Crystal record: Li14MnFeO9 (P1)

The starting structure is that of Na14Mn2O9 (P3), with the Mn on one of its sites replaced by Fe, and Na replaced by Li.

VASP relaxed the atoms and the lattice in PBE+U, with PBE PAW potentials (Li_sv, O, Mn_pv, Fe_pv), a 520 eV cutoff, Gaussian smearing of 0.05 eV, U = 3.9 eV on Mn d, U = 5.3 eV on Fe d and 5×5×3 k-points along the computed cell's own vectors. r2SCAN was run once at that geometry, with no U, from the same starting spins. The spins are collinear and spin–orbit coupling is left out, so no moment has an orbital part. An atom's moment is the part within a sphere round it, so the atoms' moments needn't add up to the cell's. In a test, such moments on V to Ni lay typically 0.2 to 0.4 μB from measured ordered moments. In a test, a search of spin orders like the one below ended with antiparallel spins for three in four known antiferromagnets, and with parallel ones for seven in eight ferromagnets.

Computing times, on virtual CPUs of a shared server
Method | k-points | Work | Runs | Total CPU time
PBE+U (VASP) | 5×5×3 | 1 cell of 25 atoms, relaxed | 17 | 11 h
r2SCAN (VASP) | 5×5×3 | 1 cell of 25 atoms, fixed geometry | 1 | 82 min
A total includes any relaxation, mostly from another method's geometry, and further runs for band edges, spin states, other properties or references, whose cells and meshes can differ.

The PBE+U formation energy is against the pure elements, each relaxed by the same method but with no U on Mn or Fe. It includes the fitted corrections of Wang et al. (2021) that the Materials Project uses: −0.687 eV for each O, −1.668 eV for each Mn and −2.256 eV for each Fe. In a test on known compounds, such values lay typically 0.05 eV per atom from measured enthalpies, and over 0.18 in one case of ten. It doesn't show whether the crystal is stable against other compounds.

The crystal is triclinic (P1). Its 25-atom cell in fractional coordinates:
a, b, c = 5.847, 5.857, 8.074 Å; α, β, γ = 89.74°, 89.83°, 119.78°
Li 0.0007 0.9973 0.2632
Li 0.999 0.9951 0.7375
Li 0.0518 0.3668 0.5876
Li 0.6271 0.6858 0.5865
Li 0.3078 0.9326 0.5835
Li 0.9329 0.6202 0.4153
Li 0.3695 0.311 0.4149
Li 0.6871 0.0595 0.4145
Li 0.7051 0.6472 0.0913
Li 0.365 0.0755 0.0937
Li 0.9359 0.2898 0.0969
Li 0.2908 0.3608 0.8993
Li 0.6444 0.9425 0.9009
Li 0.0632 0.6999 0.9065
O 0.3423 0.67 0.0013
O 0.6806 0.3439 0.9925
O 0.0043 0.0043 0.9987
O 0.9759 0.6649 0.6596
O 0.3283 0.304 0.6565
O 0.6861 0.0205 0.6569
O 0.0188 0.3291 0.3413
O 0.669 0.6894 0.3413
O 0.3122 0.9826 0.34
Mn 0.332 0.6677 0.2499
Fe 0.6584 0.3292 0.7497

Spin moments in μB, in the same order of atoms:
PBE+U: 0.00 0.00 0.00 0.00 0.00 0.00 0.00 0.00 0.00 0.00 0.00 0.00 0.00 0.00 0.05 0.05 0.00 0.04 0.05 0.04 0.05 0.05 0.05 4.46 3.64
r2SCAN: 0.00 0.00 0.00 0.00 0.00 0.00 0.00 0.00 0.00 0.00 0.00 0.00 0.00 0.00 0.08 0.10 0.00 0.08 0.09 0.08 0.08 0.08 0.08 4.32 3.45

Property | Method and value
Net spin moment of the 25-atom cell | PBE+U gives 9.00 μB, r2SCAN gives 9.00 μB
Formation energy | PBE+U gives −2.001 eV/atom
Volume | PBE+U gives 9.60 Å³ per atom

In PBE+U the state given has parallel spins, and a gap at the computed k-points. Its spins started with sizes of 5 μB on Mn and 5 μB on Fe. The crystal was first relaxed from a start with parallel spins, and one other pattern of signs was then tried at that geometry. The first state was taken further. The other had antiparallel spins that don't cancel, with a net moment of 1.00 μB for this cell, and lay within 1 meV per atom of Fe or Mn of it, above or below. So small a difference leaves the true order open. While the symmetry was kept, the lowest of these states had partly filled d levels and no gap. So it was relaxed again with no symmetry, which lets the d orbitals fill otherwise. That lowered it by 39 meV per atom, and gave the structure and values here. The orders weren't compared again. Any distortions of under 0.02 Å were then averaged out. The crystal started in the space group P3 and ended in P1. That change may belong to this one state at 0 K, and need not be seen in a sample.